Relaxed structures: MoS2

Superlattices of MoS2 and NbS2 were built with (0001) interfaces. Each has n planes of Mo and then n of Nb, and n was varied. Each stands free: its atoms and lattice relaxed, so the two kinds of layer share one in-plane lattice. The two pure crystals are given unstrained, in the same structure.

MoS2 (R3m), relaxed in r2SCAN+D3(BJ) (our DFT code):
{"group": "R3m", "cell": {"a": 3.171, "c": 18.441}, "sites": [["Mo", "3a", 0, 0, 0], ["S", "3a", 0, 0, 0.5825], ["S", "3a", 0, 0, 0.7508]]}

MoS2 (R3m), relaxed in BEEF-vdW (VASP):
{"group": "R3m", "cell": {"a": 3.193, "c": 19.845}, "sites": [["Mo", "3a", 0, 0, 0], ["S", "3a", 0, 0, 0.2545], ["S", "3a", 0, 0, 0.4122]]}

MoS2 (R3m), relaxed in HSE06+D3(BJ) (our DFT code):
{"group": "R3m", "cell": {"a": 3.116, "c": 17.742}, "sites": [["Mo", "3a", 0, 0, 0], ["S", "3a", 0, 0, 0.5794], ["S", "3a", 0, 0, 0.7539]]}

NbMoS4 (R3m), 1 + 1 superlattice, relaxed in r2SCAN+D3(BJ) (our DFT code):
{"group": "R3m", "cell": {"a": 3.253, "c": 36.22}, "sites": [["Mo", "3a", 0, 0, 0.9999], ["Nb", "3a", 0, 0, 0.5001], ["S", "3a", 0, 0, 0.2912], ["S", "3a", 0, 0, 0.3753], ["S", "3a", 0, 0, 0.7898], ["S", "3a", 0, 0, 0.8769]]}

NbMoS4 (R3m), 1 + 1 superlattice, relaxed in rVV10 (our DFT code):
{"group": "R3m", "cell": {"a": 3.298, "c": 36.483}, "sites": [["Mo", "3a", 0, 0, 0], ["Nb", "3a", 0, 0, 0.5001], ["S", "3a", 0, 0, 0.2909], ["S", "3a", 0, 0, 0.3757], ["S", "3a", 0, 0, 0.7895], ["S", "3a", 0, 0, 0.8772]]}

NbMoS4 (R3m), 1 + 1 superlattice, relaxed in BEEF-vdW (VASP):
{"group": "R3m", "cell": {"a": 3.274, "c": 38.886}, "sites": [["Mo", "3a", 0, 0, 0.9999], ["Nb", "3a", 0, 0, 0.5001], ["S", "3a", 0, 0, 0.2937], ["S", "3a", 0, 0, 0.3728], ["S", "3a", 0, 0, 0.7926], ["S", "3a", 0, 0, 0.8743]]}

NbMoS4 (R3m), 1 + 1 superlattice, relaxed in r2SCAN+rVV10 (our DFT code):
{"group": "R3m", "cell": {"a": 3.258, "c": 36.482}, "sites": [["Mo", "3a", 0, 0, 0.0001], ["Nb", "3a", 0, 0, 0.4999], ["S", "3a", 0, 0, 0.1233], ["S", "3a", 0, 0, 0.2099], ["S", "3a", 0, 0, 0.6249], ["S", "3a", 0, 0, 0.7086]]}

NbMoS4 (R3m), 1 + 1 superlattice, relaxed in HSE06+D3(BJ) (our DFT code):
{"group": "R3m", "cell": {"a": 3.195, "c": 34.87}, "sites": [["Mo", "3a", 0, 0, 0.0001], ["Nb", "3a", 0, 0, 0.4998], ["S", "3a", 0, 0, 0.1213], ["S", "3a", 0, 0, 0.2118], ["S", "3a", 0, 0, 0.6233], ["S", "3a", 0, 0, 0.7104]]}

NbMoS4 (R3m), 2 + 2 superlattice, relaxed in r2SCAN+D3(BJ) (our DFT code):
{"group": "R3m", "cell": {"a": 3.253, "c": 72.644}, "sites": [["Mo", "3a", 0, 0, 0.0002], ["Mo", "3a", 0, 0, 0.7498], ["Nb", "3a", 0, 0, 0.2504], ["Nb", "3a", 0, 0, 0.4997], ["S", "3a", 0, 0, 0.1446], ["S", "3a", 0, 0, 0.1881], ["S", "3a", 0, 0, 0.3954], ["S", "3a", 0, 0, 0.4374], ["S", "3a", 0, 0, 0.6458], ["S", "3a", 0, 0, 0.6878], ["S", "3a", 0, 0, 0.8953], ["S", "3a", 0, 0, 0.9387]]}

NbMoS4 (R3m), 2 + 2 superlattice, relaxed in rVV10 (our DFT code):
{"group": "R3m", "cell": {"a": 3.298, "c": 73.111}, "sites": [["Mo", "3a", 0, 0, 0.2503], ["Mo", "3a", 0, 0, 0.9997], ["Nb", "3a", 0, 0, 0.5003], ["Nb", "3a", 0, 0, 0.7496], ["S", "3a", 0, 0, 0.0611], ["S", "3a", 0, 0, 0.1048], ["S", "3a", 0, 0, 0.3119], ["S", "3a", 0, 0, 0.3543], ["S", "3a", 0, 0, 0.5624], ["S", "3a", 0, 0, 0.6048], ["S", "3a", 0, 0, 0.8118], ["S", "3a", 0, 0, 0.8556]]}

NbMoS4 (R3m), 2 + 2 superlattice, relaxed in BEEF-vdW (VASP):
{"group": "R3m", "cell": {"a": 3.274, "c": 78.018}, "sites": [["Mo", "3a", 0, 0, 0.0001], ["Mo", "3a", 0, 0, 0.25], ["Nb", "3a", 0, 0, 0.5002], ["Nb", "3a", 0, 0, 0.7498], ["S", "3a", 0, 0, 0.0627], ["S", "3a", 0, 0, 0.1034], ["S", "3a", 0, 0, 0.3137], ["S", "3a", 0, 0, 0.3531], ["S", "3a", 0, 0, 0.5636], ["S", "3a", 0, 0, 0.603], ["S", "3a", 0, 0, 0.8132], ["S", "3a", 0, 0, 0.8539]]}

NbMoS4 (R3m), 2 + 2 superlattice, relaxed in r2SCAN+rVV10 (our DFT code):
{"group": "R3m", "cell": {"a": 3.258, "c": 73.155}, "sites": [["Mo", "3a", 0, 0, 0.2503], ["Mo", "3a", 0, 0, 0.9998], ["Nb", "3a", 0, 0, 0.5003], ["Nb", "3a", 0, 0, 0.7496], ["S", "3a", 0, 0, 0.0614], ["S", "3a", 0, 0, 0.1046], ["S", "3a", 0, 0, 0.3123], ["S", "3a", 0, 0, 0.354], ["S", "3a", 0, 0, 0.5627], ["S", "3a", 0, 0, 0.6045], ["S", "3a", 0, 0, 0.8121], ["S", "3a", 0, 0, 0.8553]]}

NbMoS4 (R3m), 2 + 2 superlattice, relaxed in HSE06+D3(BJ) (our DFT code):
{"group": "R3m", "cell": {"a": 3.193, "c": 69.954}, "sites": [["Mo", "3a", 0, 0, 0.2503], ["Mo", "3a", 0, 0, 0.9999], ["Nb", "3a", 0, 0, 0.5001], ["Nb", "3a", 0, 0, 0.7496], ["S", "3a", 0, 0, 0.0604], ["S", "3a", 0, 0, 0.1056], ["S", "3a", 0, 0, 0.3115], ["S", "3a", 0, 0, 0.355], ["S", "3a", 0, 0, 0.5618], ["S", "3a", 0, 0, 0.6053], ["S", "3a", 0, 0, 0.811], ["S", "3a", 0, 0, 0.8561]]}

NbS2 (R3m), relaxed in BEEF-vdW (VASP):
{"group": "R3m", "cell": {"a": 3.351, "c": 19.457}, "sites": [["Nb", "3a", 0, 0, 0], ["S", "3a", 0, 0, 0.5862], ["S", "3a", 0, 0, 0.747]]}

NbS2 (R3m), relaxed in r2SCAN+rVV10 (our DFT code):
{"group": "R3m", "cell": {"a": 3.338, "c": 18.306}, "sites": [["Nb", "3a", 0, 0, 0.9999], ["S", "3a", 0, 0, 0.2485], ["S", "3a", 0, 0, 0.4183]]}
